Computed properties of CaMgCo4 (F-43m)

CaMgCo4 was built from CaMgNi4 (F-43m) by replacing Ni by Co.

Method
We optimised the atoms and lattice with plane-wave PBEsol in VASP, keeping the symmetry. We then ran r2SCAN (GPAW) on the result. For comparison we relaxed it with the machine-learned potential SevenNet-0 and r2SCAN-L (VASP).

Computing times, on virtual CPUs of a shared Intel Xeon server
Method | k-points | One run
PBEsol (VASP) | 10×10×10 | not given
r2SCAN (GPAW) | 10×10×10 | 4 min on 8 CPUs
r2SCAN-L (VASP) | 10×10×10 | not given
SevenNet-0 | n/a | under 1 s on 1 CPU
PBEsol+DMFT (w2dynamics) | 16×16×16 | not given
One run is the wall time to compute the 6-atom cell from scratch, at fixed geometry with those k-points, plus any analysis of its bands, orbitals and charges, which differs between methods. DMFT's k-points and times are for primitive cells, which can have fewer atoms, and one run covers its bands and all the iterations of its loop.

r2SCAN-L is an orbital-free form of r2SCAN, which takes the density's Laplacian in place of the kinetic energy density. The density of states is a broadened average over interpolated bands, and can be 20% or more from the value at the Fermi level itself. Bulk CaMgCo4 was computed with parallel spins. At its relaxed geometry under PBEsol, the lower of two antiparallel starts ends about 65 meV per magnetic atom higher, and no other order was tried.

Structure
Cubic, F-43m (No. 216), with a = 6.930 Å
Mg 4c (1/4, 1/4, 1/4)
Ca 4a (0, 0, 0)
Co 16e (0.124, 0.124, 0.624)

Stability
At 0 K, SevenNet-0 finds no imaginary vibration in a supercell of 48 atoms. In PBEsol it is unstable against its elements.

Properties
Formation energy (eV/atom): PBEsol gives 0.077, SevenNet-0 gives −0.005, r2SCAN-L gives 0.022
Spin moment per atom (μB): PBEsol gives 0.92, r2SCAN gives 0.99, r2SCAN-L gives 0.94
Volume per atom (Å³): PBEsol gives 13.87, SevenNet-0 gives 14.41, r2SCAN-L gives 14.35
Bulk modulus (GPa): SevenNet-0 gives 99
Density of states at E_F (states/eV per atom): PBEsol gives 1.22, r2SCAN gives 0.73, r2SCAN-L gives 1.05

It has no band gap in PBEsol, and the states at the Fermi level are mainly Co d. The hybrid HSE06 in the program VASP has no result, as it failed a test of convergence. Dynamical mean-field theory (PBEsol+DMFT in w2dynamics; U = 7.3 eV and J = 0.88 eV on Co d) describes the paramagnet at 600 K. Such results depend on U and J. The paramagnet is a Fermi liquid. It has a mass enhancement of 2.4 and no large unscreened d moment.